Relaxed structures: ZrMoZn4

In ZrMoZn4, one Mo atom in 4 was replaced by Mn or Nb. All runs used one cell of 24 atoms, in which the atoms and the lattice relaxed.

ZrMoZn4 (F-43m), relaxed in PBEsol:
{"group": "F-43m", "cell": {"a": 7.056}, "sites": [["Mo", "4d", 0.25, 0.25, 0.75], ["Zn", "16e", 0.1243, 0.1243, 0.3757], ["Zr", "4a", 0, 0, 0]]}

ZrMoZn4 (F-43m), relaxed in HSE06:
{"group": "F-43m", "cell": {"a": 7.141}, "sites": [["Mo", "4d", 0.25, 0.25, 0.75], ["Zn", "16e", 0.1242, 0.1242, 0.3758], ["Zr", "4a", 0, 0, 0]]}

Mn substituting for Mo in ZrMoZn4 (F-43m), 1 in 4, spin-polarized, relaxed in r2SCAN:
{"group": "P-43m", "cell": {"a": 7.124}, "sites": [["Mn", "1a", 0, 0, 0], ["Mo", "3c", 0, 0.5, 0.5], ["Zn", "4e", 0.3747, 0.3747, 0.6253], ["Zn", "12i", 0.1275, 0.1275, 0.6222], ["Zr", "4e", 0.2529, 0.2529, 0.2529]]}

Mn substituting for Mo in ZrMoZn4 (F-43m), 1 in 4, spin-polarized, relaxed in PBEsol:
{"group": "P-43m", "cell": {"a": 7.057}, "sites": [["Mn", "1a", 0, 0, 0], ["Mo", "3c", 0, 0.5, 0.5], ["Zn", "4e", 0.3745, 0.3745, 0.6255], ["Zn", "12i", 0.1266, 0.1266, 0.6241], ["Zr", "4e", 0.2509, 0.2509, 0.2509]]}

Mn substituting for Mo in ZrMoZn4 (F-43m), 1 in 4, spin-polarized, relaxed in HSE06:
{"group": "P-43m", "cell": {"a": 7.181}, "sites": [["Mn", "1a", 0, 0, 0], ["Mo", "3c", 0, 0.5, 0.5], ["Zn", "4e", 0.3748, 0.3748, 0.6252], ["Zn", "12i", 0.1286, 0.1286, 0.6201], ["Zr", "4e", 0.2545, 0.2545, 0.2545]]}

Nb substituting for Mo in ZrMoZn4 (F-43m), 1 in 4, relaxed in r2SCAN:
{"group": "P-43m", "cell": {"a": 7.13}, "sites": [["Mo", "3c", 0, 0.5, 0.5], ["Nb", "1a", 0, 0, 0], ["Zn", "4e", 0.3742, 0.3742, 0.6258], ["Zn", "12i", 0.1261, 0.1261, 0.6246], ["Zr", "4e", 0.2529, 0.2529, 0.2529]]}

Nb substituting for Mo in ZrMoZn4 (F-43m), 1 in 4, relaxed in PBEsol:
{"group": "P-43m", "cell": {"a": 7.081}, "sites": [["Mo", "3c", 0, 0.5, 0.5], ["Nb", "1a", 0, 0, 0], ["Zn", "4e", 0.3743, 0.3743, 0.6257], ["Zn", "12i", 0.1261, 0.1261, 0.6245], ["Zr", "4e", 0.2526, 0.2526, 0.2526]]}

Nb substituting for Mo in ZrMoZn4 (F-43m), 1 in 4, relaxed in HSE06:
{"group": "P-43m", "cell": {"a": 7.169}, "sites": [["Mo", "3c", 0, 0.5, 0.5], ["Nb", "1a", 0, 0, 0], ["Zn", "4e", 0.3742, 0.3742, 0.6258], ["Zn", "12i", 0.1262, 0.1262, 0.6246], ["Zr", "4e", 0.2532, 0.2532, 0.2532]]}
